Crystal record: MoPtIr (P3m1)

This crystal was derived from MoRuIr (P3m1; itself made from Ru by substitution) by replacing Ru by Pt.

PBEsol: plane-wave DFT, gave the structure
PET-MAD-S 1.6: machine-learned potential, relaxed for itself

Computing times, on virtual CPUs of a shared Intel Xeon (Granite Rapids) server
Method | k-points | One run
PBEsol | 15×15×5 | 34 s on 1 CPU
r2SCAN | 15×15×5 | 1.9 min on 1 CPU
PET-MAD-S 1.6 | n/a | under 1 s on 1 CPU
One run is the wall time to compute the 3-atom cell from scratch, at fixed geometry with those k-points, plus any analysis of its bands, orbitals and charges, which differs between methods.

The plasma energy is the unscreened one, from the bands' slopes on the Fermi surface, which was sampled on a fine grid of its own, and not on the k-mesh. It is not the plasmon's energy, which is shifted by transitions between bands. Among metals that have been measured, Drude fits to optical data mostly come within 10% of such values for simple and noble metals. They are up to about 40% lower for transition metals and their compounds, and lower still for strongly correlated ones. The mean over directions is a root mean square, and can be far from the value in any one direction: here the values in the basal plane and along c differ by a factor of up to 2.3. Spin-orbit coupling can matter with Ir and Pt: in tests on metals with 5d elements, it lowered the plasma energy by 5% typically and 17% at most. The resistivity is only the part that phonons cause in a perfect, ordered crystal, by the Boltzmann equation with harmonic phonons and no thermal expansion. In tests, half of 39 compounds measured 1.2 to 2 times PBEsol's, in part from their defects. A third measured more, carbides often several times as much, and a few somewhat less. Spin-orbit coupling is left out, and can matter with Ir or Pt: in tests with Ta, W, Re, Ir and Pt, leaving it out put the resistivity 4 to 36% low. The mean over directions is the inverse of the mean conductivity, and is near a polycrystal's value.

The crystal is trigonal, P3m1 (No. 156), with a = 2.741 Å, c = 6.785 Å. Its sites are Mo 1b (1/3, 2/3, 0.327); Pt 1c (2/3, 1/3, 0.662); Ir 1a (0, 0, 0.012).

At 0 K, PBEsol finds no imaginary vibration in a supercell of 96 atoms.

Property | Method and value
Formation energy (eV/atom) | PBEsol gives −0.184, PET-MAD-S 1.6 gives −0.135
Volume per atom (Å³) | PBEsol gives 14.72, PET-MAD-S 1.6 gives 15.02
Resistivity from phonons at 300 K (mean over directions), in μΩ cm | PBEsol gives 11.9
Drude plasma energy (mean over directions), in eV | PBEsol gives 6.90

It has no band gap in PBEsol, and the states at the Fermi level are mainly Mo d, Pt d and Ir d.